Relaxed structures: MgSnGe2N4

In MgSnGe2N4, every Sn atom was replaced by Mn or Pb. Each began in the structure of MgSnGe2N4, and the atoms and the lattice relaxed within its symmetry.

MgSnGe2N4 (Cm), unstable to distortion according to a learned potential, relaxed in PBEsol (VASP):
{"group": "Cm", "cell": {"a": 8.929, "b": 5.576, "c": 5.118, "beta": 123.21}, "sites": [["Ge", "2a", 0.1152, 0.5, 0.6201], ["Ge", "2a", 0.3767, 0, 0.8777], ["Mg", "2a", 0.1545, 0, 0.0894], ["N", "2a", 0.1038, 0.5, 0.2502], ["N", "2a", 0.3845, 0, 0.5309], ["N", "4b", 0.2504, 0.2554, 0.9068], ["Sn", "2a", 0.3646, 0.5, 0.3182]]}

MgMnGe2N4 (Cm), spin-polarized, unstable to distortion according to a learned potential, relaxed in PBEsol (VASP):
{"group": "Cm", "cell": {"a": 8.988, "b": 5.428, "c": 5.182, "beta": 124.25}, "sites": [["Ge", "2a", 0.1175, 0.5, 0.6186], ["Ge", "2a", 0.3822, 0, 0.8853], ["Mg", "2a", 0.1627, 0, 0.1098], ["Mn", "2a", 0.3347, 0.5, 0.2651], ["N", "2a", 0.1106, 0.5, 0.2583], ["N", "2a", 0.3907, 0, 0.5428], ["N", "4b", 0.2508, 0.2523, 0.91]]}

MgPbGe2N4 (Cm), unstable to distortion according to a learned potential, relaxed in PBEsol (VASP):
{"group": "Cm", "cell": {"a": 9.134, "b": 5.604, "c": 5.197, "beta": 123.83}, "sites": [["Ge", "2a", 0.1144, 0.5, 0.621], ["Ge", "2a", 0.3749, 0, 0.874], ["Mg", "2a", 0.167, 0, 0.0973], ["N", "2a", 0.0958, 0.5, 0.2486], ["N", "2a", 0.3879, 0, 0.5369], ["N", "4b", 0.2439, 0.2497, 0.8917], ["Pb", "2a", 0.3721, 0.5, 0.3388]]}
